Trigonal ZrNbC from first principles

ZrNbC was modelled from Nb2C (P-3m1) by making a 2 + 2 superlattice of Nb and Zr (0001) planes.

VASP relaxed the cell in r2SCAN, with PBE PAW potentials (C, Zr_sv, Nb_sv), a 520 eV cutoff, Gaussian smearing of 0.1 eV. That geometry also served for the hybrid HSE06 (VASP) and PBEsol+SOC (GPAW). A copy was also relaxed with PBEsol (Quantum ESPRESSO).

Computing times, on virtual CPUs of a shared Intel Xeon server
Method | k-points | One run
r2SCAN (VASP) | 13×13×4 | not given
r2SCAN (GPAW) | 13×13×4 | 2.1 min on 6 CPUs
PBEsol (Quantum ESPRESSO) | 13×13×4 | not given
PBEsol+SOC (GPAW) | 13×13×4 | 3.9 min on 2 CPUs
SCAN+rVV10 (VASP) | 13×13×4 | not given
HSE06 (VASP) | 12×12×4 | not given
HSEsol (VASP) | 12×12×4 | not given
RPA@r2SCAN (VASP) | n/a | not given
PBEsol+DMFT (w2dynamics) | 16×16×4 | not given
One run is the wall time to compute the 6-atom cell from scratch, at fixed geometry with those k-points, plus any analysis of its bands, orbitals and charges, which differs between methods. HSE06 (VASP) takes its exact exchange from every second k-point along each axis. HSEsol (VASP) takes its exact exchange from every second k-point along each axis. The RPA's time for a cell covers about twenty starts of its program, on the primitive cell and several k-meshes, which count as one run. DMFT's k-points and times are for primitive cells, which can have fewer atoms, and one run covers its bands and all the iterations of its loop.

The formation energy's elemental references include diamond-cubic C. HSE06 tends to make a metal's bands too wide and its moments too large, so a GGA is often nearer to measurement. The density of states is a broadened average over interpolated bands, and can be 20% or more from the value at the Fermi level itself.

Trigonal, P-3m1 (No. 164), with a = 3.212 Å, c = 10.450 Å
C 2c (0, 0, 0.2672)
Zr 2d (1/3, 2/3, 0.1354)
Nb 2d (2/3, 1/3, 0.3796)

Formation energy (eV/atom): r2SCAN gives −0.658, PBEsol gives −0.582
Volume per atom (Å³): r2SCAN gives 15.56, PBEsol gives 15.14
Density of states within 0.4 eV of E_F (states/eV per atom): r2SCAN gives 0.68, HSE06 gives 0.46, PBEsol gives 0.76, PBEsol+SOC gives 0.78

It has no band gap in r2SCAN, and the states at the Fermi level are mainly Zr d and Nb d. It has none in HSE06 or HSEsol either. Dynamical mean-field theory (PBEsol+DMFT in w2dynamics; U = 3 eV and J = 0.48 eV on Nb d) describes the paramagnet at 600 K. Such results depend on U and J. The paramagnet is a Fermi liquid. It has a mass enhancement of 1.0 and no large unscreened d moment.

At 0 K, the machine-learned potential PET-OMat-S finds no imaginary vibration in a supercell of 24 atoms. The RPA's numerical error is about 5 meV per atom in a crystal with a clear gap and 15 in one without, or at times three times that, so it doesn't resolve smaller differences. In RPA@r2SCAN (VASP), at the r2SCAN geometry, this crystal's formation energy from the elements is −0.608 eV/atom.